Relaxed structures: BaSr4SnS6

In BaSr4SnS6, every Ba atom was replaced by Ca or Pb. Each began in the structure of BaSr4SnS6, and the atoms and the lattice relaxed within its symmetry.

BaSr4SnS6 (C2/m), relaxed in r2SCAN (VASP):
{"group": "C2/m", "cell": {"a": 7.446, "b": 12.941, "c": 7.442, "beta": 109.49}, "sites": [["Ba", "2a", 0, 0, 0], ["S", "4i", 0.2418, 0.5, 0.2567], ["S", "8j", 0.243, 0.3299, 0.7449], ["Sn", "2d", 0, 0.5, 0.5], ["Sr", "4g", 0, 0.3344, 0], ["Sr", "4h", 0, 0.1665, 0.5]]}

BaSr4SnS6 (C2/m), relaxed in LDA (GPAW):
{"group": "C2/m", "cell": {"a": 7.286, "b": 12.663, "c": 7.283, "beta": 109.51}, "sites": [["Ba", "2a", 0, 0, 0], ["S", "4i", 0.2411, 0.5, 0.2564], ["S", "8j", 0.2422, 0.3297, 0.7438], ["Sn", "2d", 0, 0.5, 0.5], ["Sr", "4g", 0, 0.334, 0], ["Sr", "4h", 0, 0.1659, 0.5]]}

Sr4CaSnS6 (C2/m), relaxed in PBEsol (VASP):
{"group": "C2/m", "cell": {"a": 7.234, "b": 12.484, "c": 7.228, "beta": 109.46}, "sites": [["Ca", "2a", 0, 0, 0], ["S", "4i", 0.245, 0, 0.7528], ["S", "8j", 0.2457, 0.1616, 0.2463], ["Sn", "2d", 0, 0.5, 0.5], ["Sr", "4g", 0, 0.3348, 0], ["Sr", "4h", 0, 0.1677, 0.5]]}

Sr4CaSnS6 (C2/m), relaxed in LDA (GPAW):
{"group": "C2/m", "cell": {"a": 7.158, "b": 12.349, "c": 7.152, "beta": 109.45}, "sites": [["Ca", "2a", 0, 0, 0], ["S", "4i", 0.2447, 0, 0.7529], ["S", "8j", 0.2455, 0.1615, 0.2461], ["Sn", "2d", 0, 0.5, 0.5], ["Sr", "4g", 0, 0.3347, 0], ["Sr", "4h", 0, 0.1679, 0.5]]}

Sr4PbSnS6 (C2/m), relaxed in PBEsol (VASP):
{"group": "C2/m", "cell": {"a": 7.26, "b": 12.626, "c": 7.26, "beta": 109.35}, "sites": [["Pb", "2a", 0, 0, 0], ["S", "4i", 0.2463, 0.5, 0.2529], ["S", "8j", 0.2473, 0.3337, 0.7478], ["Sn", "2d", 0, 0.5, 0.5], ["Sr", "4g", 0, 0.3343, 0], ["Sr", "4h", 0, 0.1652, 0.5]]}

Sr4PbSnS6 (C2/m), relaxed in LDA (GPAW):
{"group": "C2/m", "cell": {"a": 7.184, "b": 12.497, "c": 7.184, "beta": 109.38}, "sites": [["Pb", "2a", 0, 0, 0], ["S", "4i", 0.2461, 0.5, 0.2529], ["S", "8j", 0.2472, 0.3336, 0.7477], ["Sn", "2d", 0, 0.5, 0.5], ["Sr", "4g", 0, 0.3341, 0], ["Sr", "4h", 0, 0.1652, 0.5]]}
